Relaxed structures: Sn2SiGe3

In Sn2SiGe3, every Sn atom was replaced by Mo or Ru. Each began in the structure of Sn2SiGe3, and the atoms and the lattice relaxed within its symmetry.

Sn2SiGe3 (P3m1), relaxed in optPBE-vdW (VASP):
{"group": "P3m1", "cell": {"a": 4.263, "c": 10.494}, "sites": [["Ge", "1a", 0, 0, 0.0138], ["Ge", "1a", 0, 0, 0.2525], ["Ge", "1c", "2/3", "1/3", 0.6663], ["Si", "1b", "1/3", "2/3", 0.3219], ["Sn", "1b", "1/3", "2/3", 0.5737], ["Sn", "1c", "2/3", "1/3", 0.9219]]}

Sn2SiGe3 (P3m1), relaxed in TPSS (VASP):
{"group": "P3m1", "cell": {"a": 4.234, "c": 10.422}, "sites": [["Ge", "1a", 0, 0, 0.0134], ["Ge", "1a", 0, 0, 0.2527], ["Ge", "1c", "2/3", "1/3", 0.6663], ["Si", "1b", "1/3", "2/3", 0.3219], ["Sn", "1b", "1/3", "2/3", 0.574], ["Sn", "1c", "2/3", "1/3", 0.9217]]}

Ru2SiGe3 (P3m1), unstable to distortion according to a learned potential, relaxed in PBEsol (our DFT code):
{"group": "P3m1", "cell": {"a": 4.02, "c": 7.068}, "sites": [["Ge", "1a", 0, 0, 0.223], ["Ge", "1a", 0, 0, 0.8656], ["Ge", "1c", "2/3", "1/3", 0.6068], ["Ru", "1b", "1/3", "2/3", 0.7096], ["Ru", "1c", "2/3", "1/3", 0.9727], ["Si", "1b", "1/3", "2/3", 0.3724]]}

Ru2SiGe3 (P3m1), unstable to distortion according to a learned potential, relaxed in optPBE-vdW (VASP):
{"group": "P3m1", "cell": {"a": 4.08, "c": 7.309}, "sites": [["Ge", "1a", 0, 0, 0.2251], ["Ge", "1a", 0, 0, 0.8719], ["Ge", "1c", "2/3", "1/3", 0.6119], ["Ru", "1b", "1/3", "2/3", 0.7021], ["Ru", "1c", "2/3", "1/3", 0.9679], ["Si", "1b", "1/3", "2/3", 0.371]]}

Ru2SiGe3 (P3m1), unstable to distortion according to a learned potential, relaxed in TPSS (VASP):
{"group": "P3m1", "cell": {"a": 4.054, "c": 7.07}, "sites": [["Ge", "1a", 0, 0, 0.2247], ["Ge", "1a", 0, 0, 0.8629], ["Ge", "1c", "2/3", "1/3", 0.6054], ["Ru", "1b", "1/3", "2/3", 0.7118], ["Ru", "1c", "2/3", "1/3", 0.9741], ["Si", "1b", "1/3", "2/3", 0.3712]]}

Ru2SiGe3 (P3m1), held on the lattice of Sn2SiGe3, relaxed in r2SCAN (our DFT code) (doubtful: a control may not isolate what it is meant to, or may not be quite as described):
{"group": "P3m1", "cell": {"a": 4.199, "c": 10.318}, "sites": [["Ge", "1a", 0, 0, 0.378], ["Ge", "1a", 0, 0, 0.8409], ["Ge", "1c", "2/3", "1/3", 0.6131], ["Ru", "1b", "1/3", "2/3", 0.6522], ["Ru", "1c", "2/3", "1/3", 0.8383], ["Si", "1b", "1/3", "2/3", 0.4275]]}

Ru2SiGe3 (P3m1), held on the lattice of Sn2SiGe3, relaxed in PBEsol (our DFT code) (doubtful: a control may not isolate what it is meant to, or may not be quite as described):
{"group": "P3m1", "cell": {"a": 4.189, "c": 10.306}, "sites": [["Ge", "1a", 0, 0, 0.3982], ["Ge", "1a", 0, 0, 0.8229], ["Ge", "1c", "2/3", "1/3", 0.6034], ["Ru", "1b", "1/3", "2/3", 0.6616], ["Ru", "1c", "2/3", "1/3", 0.8292], ["Si", "1b", "1/3", "2/3", 0.4347]]}

Ru2SiGe3 (P3m1), held on the lattice of Sn2SiGe3, relaxed in optPBE-vdW (VASP) (doubtful: a control may not isolate what it is meant to, or may not be quite as described):
{"group": "P3m1", "cell": {"a": 4.263, "c": 10.494}, "sites": [["Ge", "1a", 0, 0, 0.3682], ["Ge", "1a", 0, 0, 0.8422], ["Ge", "1c", "2/3", "1/3", 0.6139], ["Ru", "1b", "1/3", "2/3", 0.6559], ["Ru", "1c", "2/3", "1/3", 0.8392], ["Si", "1b", "1/3", "2/3", 0.4306]]}

Ru2SiGe3 (P3m1), held on the lattice of Sn2SiGe3, relaxed in TPSS (VASP) (doubtful: a control may not isolate what it is meant to, or may not be quite as described):
{"group": "P3m1", "cell": {"a": 4.234, "c": 10.421}, "sites": [["Ge", "1a", 0, 0, 0.4087], ["Ge", "1a", 0, 0, 0.8152], ["Ge", "1c", "2/3", "1/3", 0.6015], ["Ru", "1b", "1/3", "2/3", 0.663], ["Ru", "1c", "2/3", "1/3", 0.8262], ["Si", "1b", "1/3", "2/3", 0.4354]]}
